Relaxed structures: GeSi2N4

In GeSi2N4, every Ge atom was replaced by Zr or Hf. Each began in the structure of GeSi2N4, and the atoms and the lattice relaxed within its symmetry.

ZrSi2N4 (Pm), relaxed in PBE:
{"group": "Pm", "cell": {"a": 7.857, "b": 3.087, "c": 7.864, "beta": 114.11}, "sites": [["N", "1a", 0.3545, 0, 0.7053], ["N", "1a", 0.3695, 0, 0.3568], ["N", "1a", 0.6904, 0, 0.0271], ["N", "1a", 0.9727, 0, 0.6437], ["N", "1b", 0.0099, 0.5, 0.2702], ["N", "1b", 0.2411, 0.5, 0.9421], ["N", "1b", 0.6801, 0.5, 0.7083], ["N", "1b", 0.7056, 0.5, 0.3447], ["Si", "1a", 0.2118, 0, 0.8246], ["Si", "1a", 0.5953, 0, 0.7765], ["Si", "1b", 0.7722, 0.5, 0.1592], ["Si", "1b", 0.8292, 0.5, 0.5853], ["Zr", "1a", 0.1511, 0, 0.4268], ["Zr", "1b", 0.4166, 0.5, 0.2295]]}

HfSi2N4 (Pm), relaxed in PBE:
{"group": "Pm", "cell": {"a": 7.854, "b": 3.084, "c": 7.868, "beta": 114.54}, "sites": [["Hf", "1a", 0.152, 0, 0.4278], ["Hf", "1b", 0.4148, 0.5, 0.2298], ["N", "1a", 0.3551, 0, 0.7048], ["N", "1a", 0.3649, 0, 0.353], ["N", "1a", 0.6925, 0, 0.0271], ["N", "1a", 0.9733, 0, 0.6426], ["N", "1b", 0.0095, 0.5, 0.2756], ["N", "1b", 0.2441, 0.5, 0.9433], ["N", "1b", 0.6809, 0.5, 0.7078], ["N", "1b", 0.7016, 0.5, 0.3429], ["Si", "1a", 0.2139, 0, 0.8247], ["Si", "1a", 0.5968, 0, 0.7765], ["Si", "1b", 0.7715, 0.5, 0.1598], ["Si", "1b", 0.8289, 0.5, 0.5843]]}

HfSi2N4 (Pm), held on the lattice of GeSi2N4, relaxed in PBE:
{"group": "Pm", "cell": {"a": 7.807, "b": 2.987, "c": 7.818, "beta": 119.8}, "sites": [["Hf", "1a", 0.7208, 0, 0.136], ["Hf", "1b", 0.1613, 0.5, 0.4142], ["N", "1a", 0.33, 0, 0.9802], ["N", "1a", 0.6501, 0, 0.3525], ["N", "1a", 0.6558, 0, 0.673], ["N", "1a", 0.9879, 0, 0.3708], ["N", "1b", 0.3096, 0.5, 0.2646], ["N", "1b", 0.363, 0.5, 0.7032], ["N", "1b", 0.7594, 0.5, 0.9979], ["N", "1b", 0.9813, 0.5, 0.689], ["Si", "1a", 0.4014, 0, 0.2346], ["Si", "1a", 0.8315, 0, 0.5953], ["Si", "1b", 0.244, 0.5, 0.8378], ["Si", "1b", 0.6039, 0.5, 0.7509]]}
